Computed properties of Co2TiO4 (Fd-3m)

This crystal was modelled from Fe2TiO4 (Fd-3m) by replacing Fe by Co.

How was it computed?
PBEsol: plane-wave DFT (our DFT code), gave the structure
PET-OMat-S: machine-learned potential, relaxed for itself

Computing times, on virtual CPUs of a shared Intel Xeon (Granite Rapids) server
Method | k-points | One run
PBEsol (our DFT code) | 6×6×6 | 88 s on 1 CPU
r2SCAN (VASP) | 6×6×6 | not given
HSE06 (our DFT code) | 4×4×4 | 1.8 min on 4 CPUs
PET-OMat-S | n/a | under 1 s on 1 CPU
One run is the wall time to compute the 14-atom cell from scratch, at fixed geometry with those k-points, plus any analysis of its bands, orbitals and charges, which differs between methods.

Bulk Co2TiO4 was computed with parallel spins. At its relaxed geometry under PBEsol, the lower of two antiparallel starts ends about 45 meV per magnetic atom higher, and no other order was tried.

What does the calculation predict?
Property | Method and value
Formation energy (eV/atom) | PBEsol gives −1.688
Spin moment per atom (μB) | PBEsol gives 0.86
Volume per atom (Å³) | PBEsol gives 10.24, PET-OMat-S gives 10.93
Bulk modulus (GPa) | PBEsol gives 201, PET-OMat-S gives 163

It has no band gap in PBEsol, and the states at the Fermi level are mainly Co d. In Quantum ESPRESSO, PBEsol converged to another spin state. LDA in the program Quantum ESPRESSO disagrees on the spin moment per atom, giving 0.29 μB.

What has been measured?
The measured lattice constant a is 8.4473 Å (Sahu et al., 2025; the middle of 3 reports), while PBEsol gives 8.307 Å. The measured volume per atom is 10.76 Å³ (Sahu et al., 2025; the middle of 3 reports), while PBEsol gives 10.24 Å³. The measured bulk modulus is 175 GPa (quoted by Sahu et al., 2025), while PBEsol gives 201 GPa. The measured highest zone-centre phonon is 701.8 cm⁻¹ (Sahu et al., 2025), while PBEsol gives 714 cm⁻¹.

What is known of its stability?
At 0 K, PBEsol finds no imaginary vibration at the zone centre.

Where are the atoms?
The crystal is cubic (Fd-3m). Its primitive cell in extended XYZ format, in Å:
14
Lattice="0 4.1533 4.1533 4.1533 0 4.1533 4.1533 4.1533 0" pbc="T T T"
O 3.136 3.136 3.136
O 7.247 5.213 5.213
O 5.17 5.17 3.136
O 5.213 7.247 5.213
O 3.136 5.17 5.17
O 7.247 7.247 7.247
O 5.17 3.136 5.17
O 5.213 5.213 7.247
Ti 2.077 2.077 2.077
Ti 0 0 0
Co 5.192 5.192 5.192
Co 5.192 3.115 3.115
Co 3.115 3.115 5.192
Co 3.115 5.192 3.115